Relaxed structures: WMo3SeTe7

Biaxial strain was applied to WMo3SeTe7 in the (0001) plane. Positive strain is tensile. The atoms and the rest of the lattice relaxed, so that the only stress is the imposed one.

WMo3SeTe7 (P3m1), -1.5% biaxial strain in the (0001) plane, relaxed in r2SCAN+rVV10:
{"group": "P3m1", "cell": {"a": 3.456, "c": 28.357}, "sites": [["Mo", "1b", "1/3", "2/3", 0.3771], ["Mo", "1b", "1/3", "2/3", 0.8706], ["Mo", "1c", "2/3", "1/3", 0.1239], ["Se", "1b", "1/3", "2/3", 0.6877], ["Te", "1b", "1/3", "2/3", 0.0594], ["Te", "1b", "1/3", "2/3", 0.1883], ["Te", "1b", "1/3", "2/3", 0.5664], ["Te", "1c", "2/3", "1/3", 0.3126], ["Te", "1c", "2/3", "1/3", 0.4415], ["Te", "1c", "2/3", "1/3", 0.8062], ["Te", "1c", "2/3", "1/3", 0.935], ["W", "1c", "2/3", "1/3", 0.6313]]}

WMo3SeTe7 (P3m1), -1.5% biaxial strain in the (0001) plane, relaxed in rVV10:
{"group": "P3m1", "cell": {"a": 3.512, "c": 28.463}, "sites": [["Mo", "1b", "1/3", "2/3", 0.3772], ["Mo", "1b", "1/3", "2/3", 0.8704], ["Mo", "1c", "2/3", "1/3", 0.1238], ["Se", "1b", "1/3", "2/3", 0.6887], ["Te", "1b", "1/3", "2/3", 0.0585], ["Te", "1b", "1/3", "2/3", 0.189], ["Te", "1b", "1/3", "2/3", 0.5657], ["Te", "1c", "2/3", "1/3", 0.3119], ["Te", "1c", "2/3", "1/3", 0.4424], ["Te", "1c", "2/3", "1/3", 0.8052], ["Te", "1c", "2/3", "1/3", 0.9357], ["W", "1c", "2/3", "1/3", 0.6315]]}

WMo3SeTe7 (P3m1), -0.75% biaxial strain in the (0001) plane, relaxed in r2SCAN+rVV10:
{"group": "P3m1", "cell": {"a": 3.482, "c": 28.246}, "sites": [["Mo", "1b", "1/3", "2/3", 0.3771], ["Mo", "1b", "1/3", "2/3", 0.8706], ["Mo", "1c", "2/3", "1/3", 0.1238], ["Se", "1b", "1/3", "2/3", 0.6877], ["Te", "1b", "1/3", "2/3", 0.0594], ["Te", "1b", "1/3", "2/3", 0.1881], ["Te", "1b", "1/3", "2/3", 0.5665], ["Te", "1c", "2/3", "1/3", 0.3127], ["Te", "1c", "2/3", "1/3", 0.4414], ["Te", "1c", "2/3", "1/3", 0.8063], ["Te", "1c", "2/3", "1/3", 0.9349], ["W", "1c", "2/3", "1/3", 0.6314]]}

WMo3SeTe7 (P3m1), -0.75% biaxial strain in the (0001) plane, relaxed in rVV10:
{"group": "P3m1", "cell": {"a": 3.538, "c": 28.344}, "sites": [["Mo", "1b", "1/3", "2/3", 0.3771], ["Mo", "1b", "1/3", "2/3", 0.8705], ["Mo", "1c", "2/3", "1/3", 0.1238], ["Se", "1b", "1/3", "2/3", 0.6886], ["Te", "1b", "1/3", "2/3", 0.0586], ["Te", "1b", "1/3", "2/3", 0.1889], ["Te", "1b", "1/3", "2/3", 0.5657], ["Te", "1c", "2/3", "1/3", 0.3119], ["Te", "1c", "2/3", "1/3", 0.4423], ["Te", "1c", "2/3", "1/3", 0.8053], ["Te", "1c", "2/3", "1/3", 0.9357], ["W", "1c", "2/3", "1/3", 0.6315]]}

WMo3SeTe7 (P3m1), +0.75% biaxial strain in the (0001) plane, relaxed in r2SCAN+rVV10:
{"group": "P3m1", "cell": {"a": 3.535, "c": 28.034}, "sites": [["Mo", "1b", "1/3", "2/3", 0.377], ["Mo", "1b", "1/3", "2/3", 0.8707], ["Mo", "1c", "2/3", "1/3", 0.1239], ["Se", "1b", "1/3", "2/3", 0.6874], ["Te", "1b", "1/3", "2/3", 0.0597], ["Te", "1b", "1/3", "2/3", 0.1879], ["Te", "1b", "1/3", "2/3", 0.5667], ["Te", "1c", "2/3", "1/3", 0.3128], ["Te", "1c", "2/3", "1/3", 0.4411], ["Te", "1c", "2/3", "1/3", 0.8066], ["Te", "1c", "2/3", "1/3", 0.9348], ["W", "1c", "2/3", "1/3", 0.6313]]}

WMo3SeTe7 (P3m1), +0.75% biaxial strain in the (0001) plane, relaxed in rVV10:
{"group": "P3m1", "cell": {"a": 3.592, "c": 28.102}, "sites": [["Mo", "1b", "1/3", "2/3", 0.3771], ["Mo", "1b", "1/3", "2/3", 0.8706], ["Mo", "1c", "2/3", "1/3", 0.1238], ["Se", "1b", "1/3", "2/3", 0.6885], ["Te", "1b", "1/3", "2/3", 0.0588], ["Te", "1b", "1/3", "2/3", 0.1888], ["Te", "1b", "1/3", "2/3", 0.5659], ["Te", "1c", "2/3", "1/3", 0.312], ["Te", "1c", "2/3", "1/3", 0.442], ["Te", "1c", "2/3", "1/3", 0.8055], ["Te", "1c", "2/3", "1/3", 0.9356], ["W", "1c", "2/3", "1/3", 0.6315]]}

WMo3SeTe7 (P3m1), +1.5% biaxial strain in the (0001) plane, relaxed in r2SCAN+rVV10:
{"group": "P3m1", "cell": {"a": 3.561, "c": 27.926}, "sites": [["Mo", "1b", "1/3", "2/3", 0.377], ["Mo", "1b", "1/3", "2/3", 0.8708], ["Mo", "1c", "2/3", "1/3", 0.1239], ["Se", "1b", "1/3", "2/3", 0.6873], ["Te", "1b", "1/3", "2/3", 0.0598], ["Te", "1b", "1/3", "2/3", 0.1879], ["Te", "1b", "1/3", "2/3", 0.5667], ["Te", "1c", "2/3", "1/3", 0.3129], ["Te", "1c", "2/3", "1/3", 0.4409], ["Te", "1c", "2/3", "1/3", 0.8067], ["Te", "1c", "2/3", "1/3", 0.9347], ["W", "1c", "2/3", "1/3", 0.6313]]}

WMo3SeTe7 (P3m1), +1.5% biaxial strain in the (0001) plane, relaxed in rVV10:
{"group": "P3m1", "cell": {"a": 3.619, "c": 27.989}, "sites": [["Mo", "1b", "1/3", "2/3", 0.3771], ["Mo", "1b", "1/3", "2/3", 0.8706], ["Mo", "1c", "2/3", "1/3", 0.1238], ["Se", "1b", "1/3", "2/3", 0.6884], ["Te", "1b", "1/3", "2/3", 0.0588], ["Te", "1b", "1/3", "2/3", 0.1887], ["Te", "1b", "1/3", "2/3", 0.5659], ["Te", "1c", "2/3", "1/3", 0.3121], ["Te", "1c", "2/3", "1/3", 0.4419], ["Te", "1c", "2/3", "1/3", 0.8057], ["Te", "1c", "2/3", "1/3", 0.9355], ["W", "1c", "2/3", "1/3", 0.6315]]}

WMo3SeTe7 (P3m1), +1.5% biaxial strain in the (0001) plane, other dimensions held, relaxed in r2SCAN+rVV10:
{"group": "P3m1", "cell": {"a": 3.561, "c": 28.138}, "sites": [["Mo", "1b", "1/3", "2/3", 0.3769], ["Mo", "1b", "1/3", "2/3", 0.8708], ["Mo", "1c", "2/3", "1/3", 0.124], ["Se", "1b", "1/3", "2/3", 0.6869], ["Te", "1b", "1/3", "2/3", 0.0603], ["Te", "1b", "1/3", "2/3", 0.1875], ["Te", "1b", "1/3", "2/3", 0.5671], ["Te", "1c", "2/3", "1/3", 0.3133], ["Te", "1c", "2/3", "1/3", 0.4404], ["Te", "1c", "2/3", "1/3", 0.8072], ["Te", "1c", "2/3", "1/3", 0.9344], ["W", "1c", "2/3", "1/3", 0.6312]]}

WMo3SeTe7 (P3m1), +1.5% biaxial strain in the (0001) plane, other dimensions held, relaxed in rVV10:
{"group": "P3m1", "cell": {"a": 3.619, "c": 28.221}, "sites": [["Mo", "1b", "1/3", "2/3", 0.3771], ["Mo", "1b", "1/3", "2/3", 0.8706], ["Mo", "1c", "2/3", "1/3", 0.1238], ["Se", "1b", "1/3", "2/3", 0.688], ["Te", "1b", "1/3", "2/3", 0.0593], ["Te", "1b", "1/3", "2/3", 0.1882], ["Te", "1b", "1/3", "2/3", 0.5664], ["Te", "1c", "2/3", "1/3", 0.3125], ["Te", "1c", "2/3", "1/3", 0.4415], ["Te", "1c", "2/3", "1/3", 0.8061], ["Te", "1c", "2/3", "1/3", 0.935], ["W", "1c", "2/3", "1/3", 0.6315]]}
